Tetragonal Hf3TiC4 from first principles

The starting structure is that of HfC (Fm-3m), with 1/4 of the Hf replaced by Ti in one ordered arrangement.

PBEsol: plane-wave DFT, gave the structure
PET-MAD-S 1.6: machine-learned potential, relaxed for itself

Computing times, on virtual CPUs of a shared Intel Xeon (Granite Rapids) server
Method | k-points | One run
PBEsol | 12×12×4 | 62 s on 1 CPU
PET-MAD-S 1.6 | n/a | under 1 s on 1 CPU
One run is the wall time to compute the 8-atom cell from scratch, at fixed geometry with those k-points, plus any analysis of its bands, orbitals and charges, which differs between methods.

The density of states is a broadened average over interpolated bands, and can be 20% or more from the value at the Fermi level itself. The formation energy's elemental references include diamond-cubic C.

The crystal is tetragonal (P4/mmm). Its primitive cell in fractional coordinates:
a, b, c = 3.215, 3.215, 9.06 Å; α, β, γ = 90°, 90°, 90°
C 0 0 0.5
C 0.5 0.5 0.7426
C 0 0 0
C 0.5 0.5 0.2574
Ti 0.5 0.5 0.5
Hf 0 0 0.2558
Hf 0 0 0.7442
Hf 0.5 0.5 0

At 0 K, PBEsol finds no imaginary vibration at the zone centre.

Formation energy (eV/atom): PBEsol gives −0.945, PET-MAD-S 1.6 gives −1.074
Volume per atom (Å³): PBEsol gives 11.70, PET-MAD-S 1.6 gives 11.99
Bulk modulus (GPa): PBEsol gives 249, PET-MAD-S 1.6 gives 220
Density of states at E_F (states/eV per atom): PBEsol gives 0.15
Shear modulus (GPa): PBEsol gives 188, PET-MAD-S 1.6 gives 177
Highest phonon at Γ (cm⁻¹): PBEsol gives 715, PET-MAD-S 1.6 gives 693

It has no band gap in PBEsol, and the states at the Fermi level are mainly C p and Hf d.